Hf6MnZn5 (Immm)

Hf6MnZn5 was derived from Zr6MnZn5 (Immm) by replacing Zr by Hf.

Method
We optimised the atoms and lattice with plane-wave r2SCAN, keeping the symmetry. We then ran the hybrid HSE06 on the result. For comparison we relaxed it with PBEsol and the machine-learned potential SevenNet-0.

Computing times, on virtual CPUs of a shared Intel Xeon server
Method | k-points | One run
r2SCAN | 7×7×7 | 1.9 min on 4 CPUs
PBEsol | 7×7×7 | 3 min on 2 CPUs
r2SCAN+rVV10 | 7×7×7 | 1.7 min on 2 CPUs
HSE06 | 7×7×7 | 2 min on 16 CPUs
HSE12 | 7×7×7 | 2.2 min on 16 CPUs
SevenNet-0 | n/a | under 1 s on 1 CPU
One run is the wall time to compute the 12-atom cell from scratch, at fixed geometry with those k-points, plus any analysis of its bands, orbitals and charges, which differs between methods.

The properties listed below are for a state with no moment on Mn. The formation energy's elemental references include antiferromagnetic fcc Mn. HSE06 tends to make a metal's bands too wide and its moments too large, so a GGA is often nearer to measurement. The density of states is a broadened average over interpolated bands, and can be 20% or more from the value at the Fermi level itself.

Structure
The crystal is orthorhombic (Immm). Its primitive cell in extended XYZ format, in Å:
12
Lattice="-4.6144 0 0 0 6.5373 0 2.3072 -3.2686 -6.8874" pbc="T T T"
Mn -2.307 0 0
Zn -2.307 3.269 0
Zn -2.307 3.269 -4.528
Zn 0 0 -2.36
Zn 0 3.269 -2.296
Zn -2.307 0 -4.592
Hf 0 1.574 0
Hf 0 4.963 0
Hf -2.307 4.942 -2.233
Hf 0 -1.674 -4.654
Hf -2.307 1.595 -2.233
Hf 0 1.674 -4.654

Properties
Property | r2SCAN | HSE06 | PBEsol | SevenNet-0
Formation energy (eV/atom) | −0.211 | n/a | −0.221 | −0.212
Volume per atom (Å³) | 17.31 | n/a | 16.96 | 17.72
Bulk modulus (GPa) | n/a | n/a | n/a | 118
Density of states within 0.4 eV of E_F (states/eV per atom) | 0.42 | 0.33 | 0.48 | n/a

It has no band gap in r2SCAN, and the states at the Fermi level are mainly Hf d. It has none in HSE06 or HSE12 either.

Stability
At 0 K, SevenNet-0 finds no imaginary vibration in a supercell of 48 atoms.